Relaxed structures: In2SbBi

A uniaxial stress strained In2SbBi along [100]. Positive strain is tensile. The atoms and the rest of the lattice relaxed, so that the only stress is the imposed one.

In2SbBi (P4mm), +0.75% uniaxial strain along [100], relaxed in PBE+D3(BJ) (GPAW):
{"group": "Pmm2", "cell": {"a": 4.849, "b": 4.892, "c": 4.793}, "sites": [["Bi", "1d", 0.5, 0.5, 0.6059], ["In", "1b", 0, 0.5, 0.0069], ["In", "1c", 0.5, 0, 0.0027], ["Sb", "1a", 0, 0, 0.3845]]}

In2SbBi (P4mm), +1.5% uniaxial strain along [100], relaxed in PBE+D3(BJ) (GPAW):
{"group": "Pmm2", "cell": {"a": 4.841, "b": 4.929, "c": 4.774}, "sites": [["Bi", "1d", 0.5, 0.5, 0.6054], ["In", "1b", 0, 0.5, 0.009], ["In", "1c", 0.5, 0, 0.0007], ["Sb", "1a", 0, 0, 0.3849]]}

In2SbBi (P4mm), +2.25% uniaxial strain along [100], relaxed in PBE+D3(BJ) (GPAW):
{"group": "Pmm2", "cell": {"a": 4.827, "b": 4.965, "c": 4.757}, "sites": [["Bi", "1d", 0.5, 0.5, 0.6052], ["In", "1b", 0, 0.5, 0.0119], ["In", "1c", 0.5, 0, 0.9978], ["Sb", "1a", 0, 0, 0.3852]]}

In2SbBi (P4mm), +2.25% uniaxial strain along [100], other dimensions held, relaxed in PBE+D3(BJ) (GPAW):
{"group": "Pmm2", "cell": {"a": 4.856, "b": 4.965, "c": 4.812}, "sites": [["Bi", "1d", 0.5, 0.5, 0.6091], ["In", "1b", 0, 0.5, 0.01], ["In", "1c", 0.5, 0, 0.9997], ["Sb", "1a", 0, 0, 0.3812]]}
